Relaxed structures: W5Co

In W5Co at 7.5 GPa, every Co atom was replaced by Ni or Ir. Each began in the structure of W5Co, and the atoms and the lattice relaxed at 7.5 GPa within its symmetry.

W5Co (Cmmm), at 7.5 GPa, spin-polarized, relaxed in RPBE (SIESTA):
{"group": "Cmmm", "cell": {"a": 3.175, "b": 13.146, "c": 4.403}, "sites": [["Co", "2a", 0, 0, 0], ["W", "2c", 0, 0.5, 0.5], ["W", "4i", 0, 0.3355, 0], ["W", "4j", 0, 0.1634, 0.5]]}

W5Ni (Cmmm), at 7.5 GPa, relaxed in PBEsol (VASP):
{"group": "Cmmm", "cell": {"a": 3.199, "b": 12.769, "c": 4.293}, "sites": [["Ni", "2a", 0, 0, 0], ["W", "2c", 0, 0.5, 0.5], ["W", "4i", 0, 0.3368, 0], ["W", "4j", 0, 0.1623, 0.5]]}

W5Ni (Cmmm), at 7.5 GPa, relaxed in RPBE (SIESTA):
{"group": "Cmmm", "cell": {"a": 3.24, "b": 12.965, "c": 4.366}, "sites": [["Ni", "2a", 0, 0, 0], ["W", "2c", 0, 0.5, 0.5], ["W", "4i", 0, 0.336, 0], ["W", "4j", 0, 0.1622, 0.5]]}

W5Ir (Cmmm), at 7.5 GPa, relaxed in PBEsol (VASP) (doubtful):
{"group": "Cmmm", "cell": {"a": 3.234, "b": 12.947, "c": 4.36}, "sites": [["Ir", "2a", 0, 0, 0], ["W", "2c", 0, 0.5, 0.5], ["W", "4i", 0, 0.3306, 0], ["W", "4j", 0, 0.1625, 0.5]]}

W5Ir (Cmmm), at 7.5 GPa, relaxed in RPBE (SIESTA):
{"group": "Cmmm", "cell": {"a": 3.274, "b": 13.132, "c": 4.424}, "sites": [["Ir", "2a", 0, 0, 0], ["W", "2c", 0, 0.5, 0.5], ["W", "4i", 0, 0.3305, 0], ["W", "4j", 0, 0.1625, 0.5]]}
